Computed properties of ScAgTi2O6 (I-42m)

The starting structure is that of CaTiO3 (I4/mcm), with Ca replaced by equal parts of Ag and Sc in one ordered arrangement.

Method
We optimised the atoms and lattice with plane-wave PBEsol in VASP, keeping the symmetry. We then ran mBJ (VASP) on the result. For comparison we relaxed it with the machine-learned potential PET-OMat-S.

Computing times, on virtual CPUs of a shared server
Method | k-points | One run
PBEsol (VASP) | 8×8×8 | 1.9 min on 2 CPUs
mBJ (VASP) | 8×8×8 | 16 min on 2 CPUs
PET-OMat-S | n/a | under 1 s on 1 CPU
One run is the wall time to compute the 10-atom cell from scratch, at fixed geometry with those k-points, plus any analysis of its bands, orbitals and charges, which differs between methods.

A machine-learned potential finds that this structure, once disturbed, distorts and gains at least 68 meV per atom.

Structure
The crystal is tetragonal (I-42m). Its primitive cell in POSCAR format:
ScAgTi2O6
1.0
-2.6159 2.6159 3.8934
2.6159 -2.6159 3.8934
2.6159 2.6159 -3.8934
O Sc Ti Ag
6 1 2 1
Direct
0.6087 0.6087 0.6527
0.044 0.3913 0
0.3913 0.044 0
0.956 0.956 0.3473
0.5 0 0.5
0 0.5 0.5
0 0 0
0.25 0.75 0.5
0.75 0.25 0.5
0.5 0.5 0

Sc has 8 O at 2.13 to 2.62 Å.

Stability
At 0 K, PET-OMat-S finds it unstable, with imaginary vibration at the zone centre (down to 211i cm⁻¹).

Properties
Band gap (eV): PBEsol gives 1.53, mBJ gives 1.74
Formation energy (eV/atom): PBEsol gives −2.668
Volume per atom (Å³): PBEsol gives 10.66, PET-OMat-S gives 11.06
Harmonic-mean hole mass (m_e): PBEsol gives 1.74

In PBEsol the gap is indirect; the valence edge is mainly O p and Ag d; the conduction edge is mainly Ti d.